Relaxed structures: Mo3CrN4

A uniaxial stress strained Mo3CrN4 along [1-100]. Positive strain is tensile. The atoms and the rest of the lattice relaxed, so that the only stress is the imposed one.

Mo3CrN4 (P-3m1), unstable to distortion according to a learned potential, relaxed in PBEsol:
{"group": "P-3m1", "cell": {"a": 2.798, "c": 10.999}, "sites": [["Cr", "1a", 0, 0, 0], ["Mo", "1b", 0, 0, 0.5], ["Mo", "2c", 0, 0, 0.2413], ["N", "2d", "1/3", "2/3", 0.1116], ["N", "2d", "1/3", "2/3", 0.6296]]}

Mo3CrN4 (P-3m1), unstable to distortion according to a learned potential, relaxed in r2SCAN:
{"group": "P-3m1", "cell": {"a": 2.817, "c": 11.051}, "sites": [["Cr", "1a", 0, 0, 0], ["Mo", "1b", 0, 0, 0.5], ["Mo", "2c", 0, 0, 0.241], ["N", "2d", "1/3", "2/3", 0.1111], ["N", "2d", "1/3", "2/3", 0.6296]]}

Mo3CrN4 (P-3m1), -1.6% uniaxial strain along [1-100], relaxed in PBEsol:
{"group": "C2/m", "cell": {"a": 4.769, "b": 2.809, "c": 11.041, "beta": 90.04}, "sites": [["Cr", "2a", 0, 0, 0], ["Mo", "2c", 0, 0, 0.5], ["Mo", "4i", 0.0006, 0, 0.7588], ["N", "4i", 0.1638, 0.5, 0.3704], ["N", "4i", 0.1648, 0.5, 0.8885]]}

Mo3CrN4 (P-3m1), -1.6% uniaxial strain along [1-100], relaxed in r2SCAN:
{"group": "C2/m", "cell": {"a": 4.801, "b": 2.827, "c": 11.094, "beta": 90.06}, "sites": [["Cr", "2a", 0, 0, 0], ["Mo", "2c", 0, 0, 0.5], ["Mo", "4i", 0.0006, 0, 0.759], ["N", "4i", 0.1638, 0.5, 0.3703], ["N", "4i", 0.165, 0.5, 0.889]]}

Mo3CrN4 (P-3m1), -0.8% uniaxial strain along [1-100], relaxed in PBEsol:
{"group": "C2/m", "cell": {"a": 4.808, "b": 2.804, "c": 11.021, "beta": 90.02}, "sites": [["Cr", "2a", 0, 0, 0], ["Mo", "2c", 0, 0, 0.5], ["Mo", "4i", 0.0003, 0, 0.7587], ["N", "4i", 0.1652, 0.5, 0.3704], ["N", "4i", 0.1658, 0.5, 0.8884]]}

Mo3CrN4 (P-3m1), -0.8% uniaxial strain along [1-100], relaxed in r2SCAN:
{"group": "C2/m", "cell": {"a": 4.84, "b": 2.822, "c": 11.072, "beta": 90.03}, "sites": [["Cr", "2a", 0, 0, 0], ["Mo", "2c", 0, 0, 0.5], ["Mo", "4i", 0.0003, 0, 0.759], ["N", "4i", 0.1652, 0.5, 0.3703], ["N", "4i", 0.1659, 0.5, 0.889]]}

Mo3CrN4 (P-3m1), +0.8% uniaxial strain along [1-100], relaxed in PBEsol:
{"group": "C2/m", "cell": {"a": 4.885, "b": 2.793, "c": 10.979, "beta": 90.02}, "sites": [["Cr", "2a", 0, 0, 0], ["Mo", "2c", 0, 0, 0.5], ["Mo", "4i", 0.0003, 0, 0.7587], ["N", "4i", 0.1675, 0.5, 0.1117], ["N", "4i", 0.1681, 0.5, 0.6295]]}

Mo3CrN4 (P-3m1), +0.8% uniaxial strain along [1-100], relaxed in r2SCAN:
{"group": "C2/m", "cell": {"a": 4.918, "b": 2.812, "c": 11.03, "beta": 90.03}, "sites": [["Cr", "2a", 0, 0, 0], ["Mo", "2c", 0, 0, 0.5], ["Mo", "4i", 0.0003, 0, 0.759], ["N", "4i", 0.1674, 0.5, 0.1113], ["N", "4i", 0.1681, 0.5, 0.6296]]}

Mo3CrN4 (P-3m1), +1.6% uniaxial strain along [1-100], relaxed in PBEsol:
{"group": "C2/m", "cell": {"a": 4.924, "b": 2.787, "c": 10.959, "beta": 90.05}, "sites": [["Cr", "2a", 0, 0, 0], ["Mo", "2c", 0, 0, 0.5], ["Mo", "4i", 0.0006, 0, 0.7587], ["N", "4i", 0.1683, 0.5, 0.1118], ["N", "4i", 0.1694, 0.5, 0.6295]]}

Mo3CrN4 (P-3m1), +1.6% uniaxial strain along [1-100], relaxed in r2SCAN:
{"group": "C2/m", "cell": {"a": 4.957, "b": 2.807, "c": 11.009, "beta": 90.07}, "sites": [["Cr", "2a", 0, 0, 0], ["Mo", "2c", 0, 0, 0.5], ["Mo", "4i", 0.0007, 0, 0.759], ["N", "4i", 0.1681, 0.5, 0.1114], ["N", "4i", 0.1695, 0.5, 0.6295]]}

Mo3CrN4 (P-3m1), +1.6% uniaxial strain along [1-100], other dimensions held, relaxed in PBEsol:
{"group": "C2/m", "cell": {"a": 4.924, "b": 2.798, "c": 10.999, "beta": 90.0}, "sites": [["Cr", "2a", 0, 0, 0], ["Mo", "2c", 0, 0, 0.5], ["Mo", "4i", 0.0005, 0, 0.2413], ["N", "4i", 0.168, 0.5, 0.8881], ["N", "4i", 0.1688, 0.5, 0.3706]]}

Mo3CrN4 (P-3m1), +1.6% uniaxial strain along [1-100], other dimensions held, relaxed in r2SCAN:
{"group": "C2/m", "cell": {"a": 4.957, "b": 2.817, "c": 11.051, "beta": 90.0}, "sites": [["Cr", "2a", 0, 0, 0], ["Mo", "2c", 0, 0, 0.5], ["Mo", "4i", 0.0005, 0, 0.241], ["N", "4i", 0.1678, 0.5, 0.8885], ["N", "4i", 0.1689, 0.5, 0.3705]]}
